Magnetic moments of CaLaNiO4 (Cmcm)

The starting structure is that of SrLaCoO4 (Pbcn), with Co replaced by Ni, and Sr replaced by Ca.

Method
VASP relaxed the atoms and the lattice in PBE+U, with PBE PAW potentials (O, Ca_pv, Ni_pv, La), a 520 eV cutoff, Gaussian smearing of 0.05 eV, U = 6.2 eV on Ni d and 4×2×4 k-points along the computed cell's own vectors. r2SCAN was run once at that geometry, with no U, from the same starting spins. The spins are collinear and spin–orbit coupling is left out, so no moment has an orbital part. An atom's moment is the part within a sphere round it, so the atoms' moments needn't add up to the cell's. In a test, such moments on V to Ni lay typically 0.2 to 0.4 μB from measured ordered moments. In a test, a search of spin orders like the one below ended with antiparallel spins for three in four known antiferromagnets, and with parallel ones for seven in eight ferromagnets.

Computing times, on virtual CPUs of a shared server
Method | k-points | Work | Runs | Total CPU time
PBE+U (VASP) | 4×2×4 | 1 cell of 28 atoms, relaxed | 10 | 13 h
r2SCAN (VASP) | 4×2×4 | 1 cell of 28 atoms, fixed geometry | 1 | 2.7 h
A total includes any relaxation, mostly from another method's geometry, and further runs for band edges, spin states, other properties or references, whose cells and meshes can differ.

In a metal, r2SCAN tends to overstate moments. The PBE+U formation energy is against the pure elements, each relaxed by the same method but with no U on Ni. It includes the fitted corrections of Wang et al. (2021) that the Materials Project uses: −0.687 eV for each O and −2.541 eV for each Ni. In a test on known compounds, such values lay typically 0.05 eV per atom from measured enthalpies, and over 0.18 in one case of ten. It doesn't show whether the crystal is stable against other compounds.

Results
Net spin moment of the 28-atom cell: PBE+U gives 4.00 μB, r2SCAN gives 4.00 μB
Formation energy: PBE+U gives −2.694 eV/atom
Volume: PBE+U gives 12.67 Å³ per atom

In PBE+U the state given has parallel spins, and no gap or one of under 0.1 eV. Its spins started with sizes of 3 μB on Ni. The crystal was first relaxed from a start with parallel spins, and two other patterns of signs were then tried at that geometry. The first state is the one given. The nearest other had antiparallel spins that cancel, and lay 11 meV per atom of Ni above it. An order that wasn't tried may lie lower. The relaxation kept the symmetry of the atoms and their starting spins. Any distortions of under 0.02 Å were then averaged out. The crystal started in the space group Pbcn and ended in Cmcm.

Structure
The crystal is orthorhombic (Cmcm). Its 28-atom cell in JSON:
{"lattice_angstrom": [[5.3701, 0.0, 0.0], [0.0, 12.2387, 0.0], [0.0, 0.0, 5.3973]], "species": ["O", "O", "O", "O", "O", "O", "O", "O", "O", "O", "O", "O", "O", "O", "O", "O", "Ca", "Ca", "Ca", "Ca", "Ni", "Ni", "Ni", "Ni", "La", "La", "La", "La"], "fractional": [[0.5, 0.4202, 0.75], [0.0, 0.9202, 0.75], [0.5, 0.5798, 0.25], [0.0, 0.0798, 0.25], [0.0, 0.4194, 0.25], [0.5, 0.9194, 0.25], [0.0, 0.5806, 0.75], [0.5, 0.0806, 0.75], [0.25, 0.75, 0.0], [0.75, 0.25, 0.0], [0.75, 0.75, 0.5], [0.25, 0.25, 0.5], [0.25, 0.75, 0.5], [0.75, 0.25, 0.5], [0.75, 0.75, 0.0], [0.25, 0.25, 0.0], [0.0, 0.6084, 0.25], [0.5, 0.1084, 0.25], [0.0, 0.3916, 0.75], [0.5, 0.8916, 0.75], [0.5, 0.7515, 0.25], [0.5, 0.2485, 0.75], [0.0, 0.2515, 0.25], [0.0, 0.7485, 0.75], [0.5, 0.6111, 0.75], [0.0, 0.1111, 0.75], [0.5, 0.3889, 0.25], [0.0, 0.8889, 0.25]]}

Spin moments in μB, in the same order of atoms:
PBE+U: −0.04 −0.04 −0.04 −0.04 −0.08 −0.08 −0.08 −0.08 −0.11 −0.11 −0.11 −0.11 −0.11 −0.11 −0.11 −0.11 0.00 0.00 0.00 0.00 1.37 1.37 1.37 1.37 0.01 0.01 0.01 0.01
r2SCAN: 0.01 0.01 0.01 0.01 0.01 0.01 0.01 0.01 −0.03 −0.03 −0.03 −0.03 −0.03 −0.03 −0.03 −0.03 0.01 0.01 0.01 0.01 1.02 1.02 1.02 1.02 0.00 0.00 0.00 0.00